Crystal record: NiCuIn4 (I422)

NiCuIn4 was derived from AgCuIn4 (I422; itself made from AgIn2 by substitution) by replacing Ag by Ni.

Method
The geometry is from PBEsol (VASP, 500 eV cutoff) under symmetry constraints. Values from the machine-learned potential MACE-MPA-0 follow a separate relaxation.

Computing times, on virtual CPUs of a shared server
Method | k-points | One run
PBEsol (VASP) | 8×8×8 | 3.4 min on 1 CPU
MACE-MPA-0 | n/a | under 1 s on 1 CPU
One run is the wall time to compute the 6-atom cell from scratch, at fixed geometry with those k-points, plus any analysis of its bands, orbitals and charges, which differs between methods.

The density of states is a broadened average over interpolated bands, and can be 20% or more from the value at the Fermi level itself. The properties listed below are for a state with no moment on Ni. A review of the runs doubts the density of states, as the k-mesh, or the interpolation on it, may be too coarse.

Structure
The crystal is tetragonal (I422). Its primitive cell in POSCAR format:
NiCuIn4
1.0
-3.2412 3.2412 2.6408
3.2412 -3.2412 2.6408
3.2412 3.2412 -2.6408
Cu Ni In
1 1 4
Direct
0 0 0
0.5 0.5 0
0.0847 0.9153 0.5
0.9153 0.4153 0.8306
0.5847 0.0847 0.1694
0.4153 0.5847 0.5

Stability
At 0 K, MACE-MPA-0 finds no imaginary vibration in a supercell of 48 atoms.

Properties
Property | Method and value
Formation energy (eV/atom) | PBEsol gives −0.086, MACE-MPA-0 gives −0.064
Volume per atom (Å³) | PBEsol gives 18.50, MACE-MPA-0 gives 19.39
Bulk modulus (GPa) | MACE-MPA-0 gives 68
Density of states at E_F (states/eV per atom) | PBEsol gives 0.44

It has no band gap in PBEsol, and the states at the Fermi level are mainly Ni d and In p.